Relaxed structures: CdHgSeTe

In CdHgSeTe, every Hg atom was replaced by Be, Zn or Pb. Each began in the structure of CdHgSeTe, and the atoms and the lattice relaxed within its symmetry.

CdPbSeTe (P3m1), relaxed in PBEsol (VASP) (doubtful):
{"group": "P3m1", "cell": {"a": 4.653, "c": 7.825}, "sites": [["Cd", "1a", 0, 0, 0.4875], ["Pb", "1b", "1/3", "2/3", 0.0126], ["Se", "1a", 0, 0, 0.1483], ["Te", "1b", "1/3", "2/3", 0.5999]]}

CdPbSeTe (P3m1), held on the lattice of CdHgSeTe, relaxed in PBEsol (VASP):
{"group": "P3m1", "cell": {"a": 4.467, "c": 7.308}, "sites": [["Cd", "1a", 0, 0, 0.4918], ["Pb", "1b", "1/3", "2/3", 0.0122], ["Se", "1a", 0, 0, 0.1442], ["Te", "1b", "1/3", "2/3", 0.6001]]}
